Relaxed structures: Al4C3

One point defect at a time was put into Al4C3: Al vacancy (1-fold site); Cu interstitial. The perfect cell has 28 atoms. Its lattice was held, and the atoms relaxed.

A neutral Cu interstitial in Al4C3 (R-3m), 28-atom cell, spin-polarized, relaxed in PBE (VASP):
{"group": "R3m", "cell": {"a": 6.708, "c": 25.122}, "sites": [["Al", "3a", 0, 0, 0.2041], ["Al", "3a", 0, 0, 0.379], ["Al", "3a", 0, 0, 0.6291], ["Al", "3a", 0, 0, 0.7948], ["Al", "9b", 0.0025, 0.5013, 0.3705], ["Al", "9b", 0.0114, 0.5057, 0.203], ["Al", "9b", 0.0157, 0.5079, 0.7928], ["Al", "9b", 0.1766, 0.3531, 0.9671], ["C", "3a", 0, 0, 0.2802], ["C", "3a", 0, 0, 0.4964], ["C", "3a", 0, 0, 0.7168], ["C", "9b", 0.0004, 0.5002, 0.716], ["C", "9b", 0.0012, 0.5006, 0.2829], ["C", "9b", 0.1692, 0.3384, 0.8305], ["Cu", "3a", 0, 0, 0.9225]]}
